Relaxed structures: Tl3AsSe2S

One point defect at a time was put into Tl3AsSe2S: Tl-on-As antisite; Tl vacancy (5-fold site); Li interstitial. The perfect cell has 28 atoms. Its lattice was held, and the atoms relaxed.

A neutral Tl-on-As antisite in Tl3AsSe2S (Cm), 28-atom cell, relaxed in r2SCAN:
28
Lattice="-9.8982 0 0 4.9491 8.6896 0.039 0 5.7563 -9.5471" pbc="T T T"
As 0 11.634 -8.797
Tl -4.949 10.949 -8.07
Tl -6.876 7.57 -7.993
Tl -3.023 7.57 -7.993
Se -7.721 4.558 -7.304
Se -2.177 4.558 -7.304
S 0 8.244 -7.243
Tl 0 5.821 -6.825
Tl -1.919 10.425 -5.657
Tl 1.919 10.425 -5.657
Tl -4.949 5.108 -5.534
S -4.949 10.732 -5.017
Se -6.803 7.592 -4.858
Se -3.096 7.592 -4.858
As -4.949 8.794 -3.897
Tl 0 8.05 -3.361
Tl -7.947 4.592 -3.329
Tl -1.951 4.592 -3.329
Se -6.813 1.796 -2.533
Se -3.085 1.796 -2.533
S -4.949 4.937 -2.515
As -4.949 2.933 -1.515
Tl -2.968 7.559 -0.923
Tl 2.968 7.559 -0.923
Tl 0 2.281 -0.742
S 0 7.83 -0.355
Se -1.863 4.709 -0.243
Se 1.863 4.709 -0.243

A neutral Tl-on-As antisite in Tl3AsSe2S (Cm), 28-atom cell, relaxed in PBE:
28
Lattice="-10.0735 0 0 5.0368 9.0134 0.2037 0 5.7893 -9.4651" pbc="T T T"
As 0 11.863 -8.609
Tl -5.037 11.306 -8.08
Tl -7.09 7.771 -7.761
Tl -2.984 7.771 -7.761
Se -7.799 4.585 -7.167
Se -2.274 4.585 -7.167
S 0 8.242 -7.195
Tl 0 5.771 -6.815
Tl -5.037 5.345 -5.525
Tl -2.025 10.72 -5.467
Tl 2.025 10.72 -5.467
S -5.037 10.861 -5.053
Se -6.948 7.754 -4.589
Se -3.126 7.754 -4.589
As -5.037 9.011 -3.75
Tl 0 8.451 -3.343
Tl -8.009 4.748 -3.182
Tl -2.064 4.748 -3.182
Se -6.958 1.813 -2.458
Se -3.116 1.813 -2.458
S -5.037 4.946 -2.519
As -5.037 2.936 -1.475
Tl 0 2.481 -0.779
Tl -2.941 7.885 -0.757
Tl 2.941 7.885 -0.757
S 0 7.986 -0.355
Se -1.923 4.884 -0.064
Se 1.923 4.884 -0.064

A neutral Tl vacancy (5-fold site) in Tl3AsSe2S (Cm), 28-atom cell, relaxed in r2SCAN:
27
Lattice="-9.8982 0 0 4.9491 8.6896 0.039 0 5.7563 -9.5471" pbc="T T T"
As 0 11.593 -8.741
Tl -6.908 7.515 -8.037
Tl -2.99 7.515 -8.037
S 0 7.778 -7.456
Se -7.996 4.692 -7.245
Se -1.902 4.692 -7.245
As 0 5.846 -6.327
Tl -2.151 10.511 -5.834
Tl 2.151 10.511 -5.834
Tl -4.949 5.157 -5.652
Se -6.817 7.59 -4.879
Se -3.082 7.59 -4.879
S -4.949 10.716 -4.937
As -4.949 8.758 -3.875
Tl 0 8.115 -3.355
Tl -7.924 4.675 -3.296
Tl -1.974 4.675 -3.296
Se -6.817 1.855 -2.615
Se -3.081 1.855 -2.615
S -4.949 4.973 -2.599
As -4.949 2.981 -1.577
Tl 0 2.221 -0.985
Tl -3.05 7.455 -0.744
Tl 3.05 7.455 -0.744
S 0 7.789 -0.272
Se -1.883 4.669 -0.157
Se 1.883 4.669 -0.157

A neutral Tl vacancy (5-fold site) in Tl3AsSe2S (Cm), 28-atom cell, relaxed in PBE:
27
Lattice="-10.0735 0 0 5.0368 9.0134 0.2037 0 5.7893 -9.4651" pbc="T T T"
As 0 11.74 -8.578
Tl -7.107 7.705 -7.907
Tl -2.967 7.705 -7.907
S 0 7.821 -7.437
Se -8.109 4.76 -7.072
Se -1.965 4.76 -7.072
As 0 5.924 -6.214
Tl -5.037 5.415 -5.666
Tl -2.281 10.835 -5.63
Tl 2.281 10.835 -5.63
Se -6.953 7.81 -4.71
Se -3.12 7.81 -4.71
S -5.037 10.956 -4.659
As -5.037 8.933 -3.675
Tl 0 8.482 -3.27
Tl -7.986 4.83 -3.232
Tl -2.087 4.83 -3.232
Se -6.948 1.887 -2.581
Se -3.125 1.887 -2.581
S -5.037 5.023 -2.621
As -5.037 3.019 -1.572
Tl 0 2.374 -1.082
Tl -3.044 7.685 -0.518
Tl 3.044 7.685 -0.518
S 0 7.908 -0.226
Se -1.931 4.791 -0.056
Se 1.931 4.791 -0.056

A neutral Li interstitial in Tl3AsSe2S (Cm), 28-atom cell, relaxed in r2SCAN:
29
Lattice="-9.8982 0 0 4.9491 8.6896 0.039 0 5.7563 -9.5471" pbc="T T T"
As 0.014 11.793 -8.735
Tl -3.184 7.321 -8.42
Tl -6.879 7.534 -8.121
Tl -4.901 10.901 -8.115
S 0.026 7.688 -7.692
Se -1.887 4.637 -7.298
Se -8.02 4.635 -7.166
As -0.051 5.876 -6.361
Tl -1.454 9.785 -6.396
Tl 1.919 10.528 -5.702
Tl -4.973 5.153 -5.637
Li -7.963 3.113 -5.085
Se -6.864 7.647 -4.968
Se -3.123 7.587 -5.045
S -5.099 10.748 -5.038
As -4.958 8.756 -4.004
Tl -1.964 4.798 -3.394
Tl -0.062 8.268 -3.403
Tl -7.964 5.173 -2.988
Se -6.889 2.095 -2.927
Se -3.147 1.985 -2.55
S -4.964 5.179 -2.554
As -5.094 3.117 -1.675
Tl 0.027 2.406 -1.238
Tl -2.998 7.605 -0.899
Tl 3.108 7.685 -0.884
S 0.049 7.962 -0.333
Se -1.826 4.823 -0.18
Se 1.928 4.789 0.008

A neutral Li interstitial in Tl3AsSe2S (Cm), 28-atom cell, relaxed in PBE:
29
Lattice="-10.0735 0 0 5.0368 9.0134 0.2037 0 5.7893 -9.4651" pbc="T T T"
As 0.049 12.03 -8.529
Tl -3.231 7.381 -8.313
Tl -4.97 11.257 -7.987
Tl -7.108 7.75 -7.93
S -0.041 7.763 -7.615
Se -1.928 4.654 -7.238
Se -8.173 4.7 -7.044
As -0.093 5.924 -6.276
Tl -1.456 9.953 -6.236
Tl -5.098 5.338 -5.63
Tl 2.023 10.875 -5.449
Se -3.156 7.736 -4.909
S -5.117 10.941 -4.941
Se -6.986 7.867 -4.773
Li -3.074 12.079 -4.827
As -4.997 8.955 -3.859
Tl -2.095 4.986 -3.264
Tl -0.021 8.584 -3.198
Tl -8.072 5.289 -3.007
Se -7.028 2.079 -2.882
S -5.082 5.22 -2.561
Se -3.198 2.02 -2.457
As -5.213 3.156 -1.64
Tl 0.015 2.596 -1.215
Tl 3.131 7.908 -0.778
Tl -2.961 7.943 -0.664
S 0.072 8.218 -0.172
Se -1.859 5.048 -0.033
Se 1.969 4.996 0.066
